Relaxed structures: CdAs2

Superlattices of CdAs2 and HgAs2 were built with (001) interfaces. Each has n planes of Cd and then n of Hg, and n was varied. Each stands free: its atoms and lattice relaxed, so the two kinds of layer share one in-plane lattice. The two pure crystals are given unstrained, in the same structure.

CdHgAs4 (F222), 1 + 1 superlattice, relaxed in PBEsol (VASP):
{"group": "F222", "cell": {"a": 4.714, "b": 11.24, "c": 11.296}, "sites": [["As", "16k", 0.1239, 0.1544, 0.5951], ["Cd", "4a", 0, 0, 0], ["Hg", "4c", 0.25, 0.25, 0.25]]}

CdHgAs4 (P2221), 2 + 2 superlattice, unstable to distortion according to a learned potential, relaxed in PBEsol (VASP):
{"group": "P222_1", "cell": {"a": 4.718, "b": 7.953, "c": 7.985}, "sites": [["As", "2c", 0, 0.4397, 0.25], ["As", "2d", 0.5, 0.0568, 0.25], ["As", "4e", 0.2503, 0.2485, 0.06], ["Cd", "2a", 0.1278, 0, 0.5], ["Hg", "2b", 0.3768, 0.5, 0.5]]}
